Relaxed structures: YB4

One point defect at a time was put into YB4: B vacancy (site 1 of 3); Y vacancy. The perfect cell has 40 atoms. Its lattice was held, and the atoms relaxed.

A neutral B vacancy (site 1 of 3) in YB4 (P4/mbm), 40-atom cell, relaxed in r2SCAN (VASP):
39
Lattice="0 0 8.0378 7.1033 0 4.0189 0 7.1033 4.0189" pbc="T T T"
B 0 0.008 0.811
B 1.251 0.283 2.009
B 2.883 0.363 2.009
B 0 0.008 3.207
Y 4.853 1.308 4.021
Y 1.283 2.294 4.014
B 0.003 0.012 4.833
B 3.555 3.555 4.815
B 1.246 0.284 6.028
B 2.929 0.63 6.028
B 6.833 1.259 6.028
B 3.28 2.317 6.028
B 6.485 2.942 6.028
B 4.801 3.272 6.028
B 2.319 3.841 6.028
B 0.64 4.196 6.028
B 3.85 4.793 6.028
B 0.255 5.866 6.028
B 0.003 0.012 7.224
B 3.555 3.555 7.241
Y 4.853 1.308 8.036
Y 1.283 2.294 8.042
Y 5.778 4.836 8.066
Y 2.261 5.789 8.078
B 3.545 3.492 8.884
B 6.839 1.273 10.047
B 6.508 2.966 10.047
B 4.816 3.303 10.047
B 2.302 3.846 10.047
B 0.612 4.193 10.047
B 3.821 4.778 10.047
B 0.257 5.866 10.047
B 4.17 6.5 10.047
B 5.847 6.853 10.047
B 3.545 3.492 11.21
Y 5.778 4.836 12.028
Y 2.261 5.789 12.016
B 4.213 6.482 14.066
B 5.869 6.865 14.066

A neutral B vacancy (site 1 of 3) in YB4 (P4/mbm), 40-atom cell, relaxed in PBE (GPAW):
39
Lattice="0 0 8.0338 7.0985 0 4.0169 0 7.0985 4.0169" pbc="T T T"
B 0.001 0.008 0.811
B 1.252 0.292 2.008
B 2.885 0.379 2.008
B 0.001 0.008 3.206
Y 4.856 1.307 4.025
Y 1.281 2.289 4.017
B 0.003 0.012 4.83
B 3.551 3.549 4.811
B 1.249 0.284 6.025
B 2.93 0.626 6.025
B 6.826 1.262 6.025
B 3.277 2.31 6.025
B 6.482 2.941 6.025
B 4.799 3.271 6.025
B 2.314 3.838 6.025
B 0.638 4.193 6.025
B 3.845 4.794 6.025
B 0.258 5.86 6.025
B 0.003 0.012 7.221
B 3.551 3.549 7.24
Y 4.856 1.307 8.026
Y 1.281 2.289 8.034
Y 5.772 4.835 8.063
Y 2.256 5.781 8.077
B 3.543 3.486 8.881
B 6.834 1.275 10.042
B 6.505 2.966 10.042
B 4.818 3.299 10.042
B 2.296 3.847 10.042
B 0.609 4.188 10.042
B 3.818 4.774 10.042
B 0.258 5.859 10.042
B 4.167 6.493 10.042
B 5.842 6.845 10.042
B 3.543 3.486 11.203
Y 5.772 4.835 12.022
Y 2.256 5.781 12.008
B 4.208 6.483 14.059
B 5.863 6.859 14.059

A neutral Y vacancy in YB4 (P4/mbm), 40-atom cell, relaxed in r2SCAN (VASP):
{"group": "Imm2", "cell": {"a": 8.038, "b": 10.046, "c": 10.046}, "sites": [["B", "4c", 0.2424, 0.5, 0.8345], ["B", "4c", 0.2448, 0.5, 0.662], ["B", "8e", 0.1016, 0.2425, 0.5015], ["B", "8e", 0.1019, 0.2495, 0.9994], ["B", "8e", 0.2403, 0.4132, 0.2511], ["B", "8e", 0.2477, 0.3185, 0.3937], ["B", "8e", 0.2485, 0.3554, 0.5679], ["B", "8e", 0.2489, 0.3587, 0.9313], ["B", "8e", 0.2493, 0.3214, 0.107], ["Y", "2a", 0, 0, 0.9273], ["Y", "2b", 0, 0.5, 0.07], ["Y", "2b", 0, 0.5, 0.4336], ["Y", "4d", 0, 0.1803, 0.2529], ["Y", "4d", 0, 0.3143, 0.7475]]}

A neutral Y vacancy in YB4 (P4/mbm), 40-atom cell, relaxed in PBE (GPAW):
{"group": "Imm2", "cell": {"a": 8.034, "b": 10.039, "c": 10.039}, "sites": [["B", "4c", 0.2423, 0.5, 0.1656], ["B", "4c", 0.2447, 0.5, 0.3379], ["B", "8e", 0.1015, 0.2425, 0.4984], ["B", "8e", 0.1018, 0.2492, 0.0007], ["B", "8e", 0.2396, 0.4133, 0.749], ["B", "8e", 0.2475, 0.3187, 0.6065], ["B", "8e", 0.2484, 0.3557, 0.4319], ["B", "8e", 0.2487, 0.3589, 0.0688], ["B", "8e", 0.2489, 0.3214, 0.8929], ["Y", "2a", 0, 0, 0.0717], ["Y", "2b", 0, 0.5, 0.5659], ["Y", "2b", 0, 0.5, 0.9306], ["Y", "4d", 0, 0.1809, 0.7473], ["Y", "4d", 0, 0.3141, 0.2524]]}
